Relaxed structures: MnFe3Ni8

In MnFe3Ni8, one Fe atom in 12 (next to 12 Ni) was replaced by Co or Zn. All runs used one cell of 48 atoms, in which the atoms and the lattice relaxed.

MnFe3Ni8 (C2), spin-polarized, relaxed in PBEsol:
{"group": "C2", "cell": {"a": 4.93, "b": 4.931, "c": 10.945, "beta": 102.97}, "sites": [["Fe", "2a", 0, 0.5, 0], ["Fe", "4c", 0.1615, 0, 0.323], ["Mn", "2b", 0, 0.75, 0.5], ["Ni", "2a", 0, 0, 0], ["Ni", "2b", 0, 0.2499, 0.5], ["Ni", "4c", 0.165, 0.5, 0.3301], ["Ni", "4c", 0.1679, 0.75, 0.8357], ["Ni", "4c", 0.1679, 0.25, 0.8358]]}

MnFe3Ni8 (C2), spin-polarized, relaxed in r2SCAN:
{"group": "C2", "cell": {"a": 4.971, "b": 4.969, "c": 11.094, "beta": 102.94}, "sites": [["Fe", "2a", 0, 0.5, 0], ["Fe", "4c", 0.1608, 0, 0.3216], ["Mn", "2b", 0, 0.7499, 0.5], ["Ni", "2a", 0, 0.0001, 0], ["Ni", "2b", 0, 0.2498, 0.5], ["Ni", "4c", 0.1634, 0.5, 0.3268], ["Ni", "4c", 0.1687, 0.75, 0.8374], ["Ni", "4c", 0.1688, 0.25, 0.8375]]}

Co substituting for Fe (next to 12 Ni) in MnFe3Ni8 (C2), 1 in 12, spin-polarized, relaxed in PBEsol:
48
Lattice="-6.9707 0.0008 -0.0016 -0.0008 6.9707 0.0016 1.7401 1.7401 -10.6568" pbc="T T T"
Ni -3.488 1.741 -8.909
Ni -0.002 1.731 -8.913
Ni -5.23 3.484 -8.909
Ni -1.745 3.484 -8.909
Ni -3.488 5.227 -8.908
Ni -0.003 5.236 -8.912
Ni -5.239 6.969 -8.913
Ni -1.737 6.969 -8.912
Fe -5.231 1.741 -7.217
Fe -1.744 1.74 -7.217
Fe -5.231 5.228 -7.216
Fe -1.744 5.227 -7.216
Ni -3.488 3.484 -7.139
Ni -0.002 3.483 -7.145
Ni -3.488 6.97 -7.146
Ni -0.002 6.969 -7.135
Ni -3.486 1.741 -5.329
Ni -0.002 1.742 -5.328
Mn -5.23 3.485 -5.329
Mn -1.743 3.484 -5.329
Ni -3.488 5.228 -5.329
Ni -0.001 5.226 -5.328
Mn -5.23 6.969 -5.327
Mn -1.745 6.97 -5.328
Ni -5.229 1.743 -3.519
Ni -1.744 1.742 -3.511
Ni -5.229 5.228 -3.512
Ni -1.744 5.228 -3.521
Fe -3.486 3.486 -3.441
Fe -0.002 3.485 -3.44
Fe -3.486 6.97 -3.44
Fe -0.002 6.969 -3.44
Ni -3.486 1.743 -1.75
Ni -0.001 1.742 -1.749
Ni -5.229 3.485 -1.749
Ni -1.743 3.493 -1.744
Ni -3.477 5.228 -1.744
Ni -0.011 5.228 -1.743
Ni -5.229 6.971 -1.748
Ni -1.744 6.962 -1.743
Fe -5.228 1.743 -0.001
Fe -1.743 1.743 0
Ni -3.48 3.491 0
Ni -0.006 3.491 0.001
Fe -5.229 5.229 0
Co -1.743 5.228 0.001
Ni -3.481 6.966 0.001
Ni -0.006 6.965 0.002

Co substituting for Fe (next to 12 Ni) in MnFe3Ni8 (C2), 1 in 12, spin-polarized, relaxed in r2SCAN:
48
Lattice="-7.0314 -0.0014 0.0001 0.0014 7.0314 -0.0001 1.7584 1.7584 -10.7941" pbc="T T T"
Ni 0.001 1.742 -9.053
Ni 0.002 5.29 -9.053
Ni -5.286 7.031 -9.052
Ni -1.742 7.031 -9.051
Ni -3.515 1.76 -9.039
Ni -5.27 3.515 -9.039
Ni -1.759 3.515 -9.039
Ni -3.514 5.271 -9.039
Fe -5.274 1.755 -7.323
Fe -1.756 1.756 -7.325
Ni -3.515 3.515 -7.264
Ni 0.001 3.516 -7.275
Fe -5.273 5.274 -7.325
Fe -1.756 5.275 -7.325
Ni -3.514 7.031 -7.276
Ni 0.002 7.032 -7.263
Ni -3.515 1.757 -5.397
Ni -0.001 1.759 -5.396
Mn -5.274 3.516 -5.397
Mn -1.756 3.516 -5.398
Ni -3.516 5.275 -5.398
Ni 0.001 5.274 -5.397
Mn -5.272 7.029 -5.396
Mn -1.757 7.031 -5.397
Ni -5.273 1.757 -3.53
Ni -1.758 1.758 -3.518
Fe -3.513 3.516 -3.47
Fe -0.001 3.517 -3.469
Ni -5.272 5.272 -3.519
Ni -1.757 5.273 -3.531
Fe -3.512 7.03 -3.469
Fe 0 7.03 -3.469
Ni -3.518 1.757 -1.755
Ni 0.003 1.758 -1.755
Ni -5.273 3.512 -1.755
Ni -5.272 7.033 -1.755
Ni -1.757 3.53 -1.743
Ni -3.499 5.273 -1.741
Ni -0.015 5.273 -1.741
Ni -1.756 7.016 -1.743
Ni -3.515 -0.001 0
Ni 0 0 0
Fe -5.273 1.757 0
Fe -1.757 1.757 0.001
Ni -3.515 3.515 0
Ni 0.001 3.516 0
Fe -5.272 5.272 -0.001
Co -1.757 5.273 0

Zn substituting for Fe (next to 12 Ni) in MnFe3Ni8 (C2), 1 in 12, spin-polarized, relaxed in PBEsol:
48
Lattice="-6.9782 0.0007 -0.0016 -0.0007 6.9782 0.0016 1.742 1.742 -10.6674" pbc="T T T"
Ni -3.491 1.746 -8.908
Ni -0.002 1.756 -8.895
Ni -5.232 3.488 -8.909
Ni -1.751 3.487 -8.908
Ni -3.492 5.229 -8.908
Ni -0.003 5.218 -8.895
Ni -5.221 6.977 -8.894
Ni -1.762 6.976 -8.893
Fe -5.235 1.744 -7.218
Fe -1.747 1.744 -7.218
Fe -5.235 5.232 -7.217
Fe -1.748 5.231 -7.216
Ni -0.003 6.976 -7.15
Ni -3.491 3.488 -7.144
Ni -0.002 3.488 -7.15
Ni -3.491 6.977 -7.147
Ni -3.491 1.744 -5.335
Ni -0.001 1.742 -5.336
Mn -5.236 3.49 -5.335
Mn -1.745 3.487 -5.334
Ni -3.49 5.232 -5.332
Ni -0.003 5.233 -5.333
Mn -5.235 6.976 -5.334
Mn -1.747 6.978 -5.333
Ni -5.235 1.744 -3.525
Ni -1.745 1.744 -3.52
Fe -3.491 3.488 -3.451
Fe 0 3.488 -3.451
Ni -5.235 5.234 -3.518
Ni -1.746 5.233 -3.516
Fe -0.001 6.978 -3.45
Fe -3.491 6.979 -3.45
Ni -3.493 1.745 -1.761
Ni 0.003 1.744 -1.76
Ni -5.235 3.485 -1.76
Ni -1.745 3.474 -1.774
Ni -3.504 5.234 -1.772
Ni 0.013 5.234 -1.771
Ni -5.235 6.983 -1.759
Ni -1.746 6.993 -1.773
Ni -6.96 0.019 -0.001
Ni -3.508 0.019 -0.001
Fe -5.234 1.745 -0.001
Fe -1.745 1.745 0
Ni -6.96 3.471 -0.001
Ni -3.508 3.471 0
Fe -5.234 5.234 0
Zn -1.745 5.234 0.001

Zn substituting for Fe (next to 12 Ni) in MnFe3Ni8 (C2), 1 in 12, spin-polarized, relaxed in r2SCAN:
48
Lattice="-7.0369 -0.0015 0.0008 0.0015 7.0369 -0.0008 1.7608 1.7608 -10.8044" pbc="T T T"
Ni -3.517 1.765 -9.04
Ni 0.002 1.769 -9.033
Ni -5.269 3.518 -9.038
Ni -1.764 3.519 -9.038
Ni -3.516 5.273 -9.041
Ni 0.003 5.27 -9.033
Ni -5.265 7.037 -9.028
Ni -1.766 7.037 -9.029
Fe -5.276 1.758 -7.324
Fe -1.758 1.759 -7.326
Ni -3.517 3.519 -7.267
Ni 0.002 3.52 -7.278
Fe -5.275 5.278 -7.325
Fe -1.757 5.279 -7.325
Ni -3.516 7.037 -7.276
Ni 0.002 7.038 -7.276
Ni -3.519 1.761 -5.402
Ni 0.001 1.759 -5.404
Mn -5.279 3.521 -5.402
Mn -1.756 3.518 -5.403
Ni -3.516 5.277 -5.4
Ni 0 5.28 -5.403
Mn -5.275 7.034 -5.401
Mn -1.759 7.039 -5.403
Ni -5.277 1.758 -3.537
Ni -1.758 1.759 -3.529
Fe -3.517 3.518 -3.48
Fe 0 3.518 -3.48
Ni -5.276 5.277 -3.526
Ni -1.758 5.278 -3.529
Fe -3.516 7.036 -3.479
Fe 0.001 7.037 -3.48
Ni -3.523 1.759 -1.764
Ni 0.005 1.759 -1.764
Ni -5.277 3.511 -1.766
Ni -1.758 3.508 -1.776
Ni -3.526 5.276 -1.772
Ni 0.01 5.277 -1.772
Ni -5.276 7.042 -1.766
Ni -1.757 7.046 -1.777
Ni -7.022 0.013 0.001
Ni -3.533 0.014 0
Fe -5.277 1.758 0
Fe -1.759 1.759 0
Ni -7.021 3.502 0
Ni -3.532 3.503 0
Fe -5.277 5.276 0
Zn -1.758 5.277 0
